Relaxed structures: ZrPt3S4Se4

In ZrPt3S4Se4, every Zr atom was replaced by Ti or Pb. Each began in the structure of ZrPt3S4Se4, and the atoms and the lattice relaxed within its symmetry.

TiPt3S4Se4 (P2/m), held on the lattice of ZrPt3S4Se4, relaxed in rVV10:
{"group": "P2/m", "cell": {"a": 6.252, "b": 3.711, "c": 11.212, "beta": 91.39}, "sites": [["Pt", "1c", 0, 0, 0.5], ["Pt", "1e", 0.5, 0.5, 0], ["Pt", "1h", 0.5, 0.5, 0.5], ["S", "2m", 0.3313, 0, 0.3901], ["S", "2n", 0.1692, 0.5, 0.6099], ["Se", "2m", 0.3347, 0, 0.8677], ["Se", "2n", 0.1688, 0.5, 0.1361], ["Ti", "1a", 0, 0, 0]]}
